Computed properties of MoIr2Co (Cmcm)

The starting structure is a calculated one from the Open Quantum Materials Database.

VASP relaxed the cell in PBEsol, with PBE PAW potentials (Co, Mo_sv, Ir), a 450 eV cutoff, Gaussian smearing of 0.1 eV. A copy was also relaxed with the machine-learned potential MACE-MPA-0.

Computing times, on virtual CPUs of a shared Intel Xeon server
Method | k-points | One run
PBEsol (VASP) | 8×8×9 | not given
r2SCAN (VASP) | 8×8×9 | not given
MACE-MPA-0 | n/a | under 1 s on 1 CPU
PBEsol+DMFT (w2dynamics) | 8×8×8 | 14 min on 8 CPUs
One run is the wall time to compute the 8-atom cell from scratch, at fixed geometry with those k-points, plus any analysis of its bands, orbitals and charges, which differs between methods. DMFT's k-points and times are for primitive cells, which can have fewer atoms, and one run covers its bands and all the iterations of its loop.

The properties listed below are for a state with no moment on Co. The density of states is a broadened average over interpolated bands, and can be 20% or more from the value at the Fermi level itself.

Property | PBEsol | MACE-MPA-0
Formation energy (eV/atom) | −0.273 | −0.236
Volume per atom (Å³) | 13.28 | 13.66
Bulk modulus (GPa) | n/a | 325
Density of states at E_F (states/eV per atom) | 0.86 | n/a

It has no band gap in PBEsol, and the states at the Fermi level are mainly Co d and Ir d. Dynamical mean-field theory (PBEsol+DMFT in w2dynamics; U = 7.3 eV and J = 0.88 eV on Co d; U = 3.2 eV and J = 0.53 eV on Mo d) describes the paramagnet at 600 K. Such results depend on U and J. The paramagnet is a Fermi liquid. It has a mass enhancement of 1.2 and no large unscreened d moment.

At 0 K, MACE-MPA-0 finds no imaginary vibration in a supercell of 64 atoms.

Orthorhombic, Cmcm (No. 63), with a = 5.380 Å, b = 9.266 Å, c = 4.260 Å
Co 4c (0, 0.335, 1/4)
Mo 4c (0, 0.170, 3/4)
Ir 8g (0.256, 0.087, 1/4)